Relaxed structures: BaTaNb2O6

In BaTaNb2O6, every Ba atom was replaced by Ca, Sr or Pb. Each began in the structure of BaTaNb2O6, and the atoms and the lattice relaxed within its symmetry.

CaTaNb2O6 (Amm2), relaxed in LDA:
{"group": "Amm2", "cell": {"a": 2.867, "b": 11.562, "c": 7.274}, "sites": [["Ca", "2b", 0.5, 0, 0.126], ["Nb", "4d", 0, 0.2374, 0.7321], ["O", "4d", 0, 0.1047, 0.3139], ["O", "4d", 0, 0.1791, 0.9824], ["O", "4e", 0.5, 0.1101, 0.6457], ["Ta", "2a", 0, 0, 0.5257]]}

SrTaNb2O6 (Amm2), relaxed in LDA:
{"group": "Amm2", "cell": {"a": 2.891, "b": 11.617, "c": 7.289}, "sites": [["Nb", "4d", 0, 0.2376, 0.7332], ["O", "4d", 0, 0.1065, 0.3192], ["O", "4d", 0, 0.1806, 0.9844], ["O", "4e", 0.5, 0.109, 0.6506], ["Sr", "2b", 0.5, 0, 0.0984], ["Ta", "2a", 0, 0, 0.5265]]}

CaTaNb2O6 (Amm2), held on the lattice of BaTaNb2O6, relaxed in LDA:
{"group": "Amm2", "cell": {"a": 2.928, "b": 11.772, "c": 7.296}, "sites": [["Ca", "2b", 0.5, 0, 0.1355], ["Nb", "4d", 0, 0.2378, 0.7297], ["O", "4d", 0, 0.1047, 0.3136], ["O", "4d", 0, 0.1842, 0.981], ["O", "4e", 0.5, 0.1096, 0.6451], ["Ta", "2a", 0, 0, 0.5258]]}
